Relaxed structures: In2Ga3AlN6

In In2Ga3AlN6, every N atom was replaced by P, As or Sb. Each began in the structure of In2Ga3AlN6, and the atoms and the lattice relaxed within its symmetry.

In2Ga3AlN6 (P3m1), relaxed in r2SCAN (our DFT code):
{"group": "P3m1", "cell": {"a": 3.28, "c": 16.175}, "sites": [["Al", "1b", "1/3", "2/3", 0.3346], ["Ga", "1b", "1/3", "2/3", 0.6764], ["Ga", "1b", "1/3", "2/3", 0.9928], ["Ga", "1c", "2/3", "1/3", 0.8347], ["In", "1c", "2/3", "1/3", 0.1655], ["In", "1c", "2/3", "1/3", 0.504], ["N", "1b", "1/3", "2/3", 0.1115], ["N", "1b", "1/3", "2/3", 0.4498], ["N", "1b", "1/3", "2/3", 0.7967], ["N", "1c", "2/3", "1/3", 0.3006], ["N", "1c", "2/3", "1/3", 0.6384], ["N", "1c", "2/3", "1/3", 0.9549]]}

In2Ga3AlN6 (P3m1), relaxed in MS1 (VASP):
{"group": "P3m1", "cell": {"a": 3.286, "c": 16.231}, "sites": [["Al", "1b", "1/3", "2/3", 0.3346], ["Ga", "1b", "1/3", "2/3", 0.6773], ["Ga", "1b", "1/3", "2/3", 0.992], ["Ga", "1c", "2/3", "1/3", 0.8345], ["In", "1c", "2/3", "1/3", 0.1655], ["In", "1c", "2/3", "1/3", 0.5048], ["N", "1b", "1/3", "2/3", 0.1104], ["N", "1b", "1/3", "2/3", 0.4496], ["N", "1b", "1/3", "2/3", 0.7968], ["N", "1c", "2/3", "1/3", 0.301], ["N", "1c", "2/3", "1/3", 0.6393], ["N", "1c", "2/3", "1/3", 0.9542]]}

In2Ga3AlP6 (P3m1), relaxed in r2SCAN (our DFT code):
{"group": "P3m1", "cell": {"a": 3.949, "c": 19.61}, "sites": [["Al", "1b", "1/3", "2/3", 0.3339], ["Ga", "1b", "1/3", "2/3", 0.6745], ["Ga", "1b", "1/3", "2/3", 0.9945], ["Ga", "1c", "2/3", "1/3", 0.8346], ["In", "1c", "2/3", "1/3", 0.1655], ["In", "1c", "2/3", "1/3", 0.5054], ["P", "1b", "1/3", "2/3", 0.1148], ["P", "1b", "1/3", "2/3", 0.4544], ["P", "1b", "1/3", "2/3", 0.7955], ["P", "1c", "2/3", "1/3", 0.2957], ["P", "1c", "2/3", "1/3", 0.6356], ["P", "1c", "2/3", "1/3", 0.9557]]}

In2Ga3AlP6 (P3m1), relaxed in MS1 (VASP):
{"group": "P3m1", "cell": {"a": 3.967, "c": 19.689}, "sites": [["Al", "1b", "1/3", "2/3", 0.3328], ["Ga", "1b", "1/3", "2/3", 0.6752], ["Ga", "1b", "1/3", "2/3", 0.9952], ["Ga", "1c", "2/3", "1/3", 0.836], ["In", "1c", "2/3", "1/3", 0.1651], ["In", "1c", "2/3", "1/3", 0.5047], ["P", "1b", "1/3", "2/3", 0.1149], ["P", "1b", "1/3", "2/3", 0.4533], ["P", "1b", "1/3", "2/3", 0.7962], ["P", "1c", "2/3", "1/3", 0.2949], ["P", "1c", "2/3", "1/3", 0.6353], ["P", "1c", "2/3", "1/3", 0.9564]]}

In2Ga3AlAs6 (P3m1), relaxed in r2SCAN (our DFT code):
{"group": "P3m1", "cell": {"a": 4.097, "c": 20.331}, "sites": [["Al", "1b", "1/3", "2/3", 0.3338], ["As", "1b", "1/3", "2/3", 0.1157], ["As", "1b", "1/3", "2/3", 0.4544], ["As", "1b", "1/3", "2/3", 0.7953], ["As", "1c", "2/3", "1/3", 0.2957], ["As", "1c", "2/3", "1/3", 0.6348], ["As", "1c", "2/3", "1/3", 0.9561], ["Ga", "1b", "1/3", "2/3", 0.6739], ["Ga", "1b", "1/3", "2/3", 0.9951], ["Ga", "1c", "2/3", "1/3", 0.8346], ["In", "1c", "2/3", "1/3", 0.1658], ["In", "1c", "2/3", "1/3", 0.5049]]}

In2Ga3AlSb6 (P3m1), relaxed in r2SCAN (our DFT code):
{"group": "P3m1", "cell": {"a": 4.425, "c": 21.943}, "sites": [["Al", "1b", "1/3", "2/3", 0.3339], ["Ga", "1b", "1/3", "2/3", 0.6732], ["Ga", "1b", "1/3", "2/3", 0.9954], ["Ga", "1c", "2/3", "1/3", 0.8344], ["In", "1c", "2/3", "1/3", 0.1657], ["In", "1c", "2/3", "1/3", 0.5051], ["Sb", "1b", "1/3", "2/3", 0.1166], ["Sb", "1b", "1/3", "2/3", 0.4557], ["Sb", "1b", "1/3", "2/3", 0.795], ["Sb", "1c", "2/3", "1/3", 0.2948], ["Sb", "1c", "2/3", "1/3", 0.6341], ["Sb", "1c", "2/3", "1/3", 0.9562]]}

In2Ga3AlSb6 (P3m1), relaxed in MS1 (VASP):
{"group": "P3m1", "cell": {"a": 4.442, "c": 21.92}, "sites": [["Al", "1b", "1/3", "2/3", 0.334], ["Ga", "1b", "1/3", "2/3", 0.6733], ["Ga", "1b", "1/3", "2/3", 0.9948], ["Ga", "1c", "2/3", "1/3", 0.8334], ["In", "1c", "2/3", "1/3", 0.1656], ["In", "1c", "2/3", "1/3", 0.5054], ["Sb", "1b", "1/3", "2/3", 0.1167], ["Sb", "1b", "1/3", "2/3", 0.4565], ["Sb", "1b", "1/3", "2/3", 0.7951], ["Sb", "1c", "2/3", "1/3", 0.2947], ["Sb", "1c", "2/3", "1/3", 0.6345], ["Sb", "1c", "2/3", "1/3", 0.956]]}
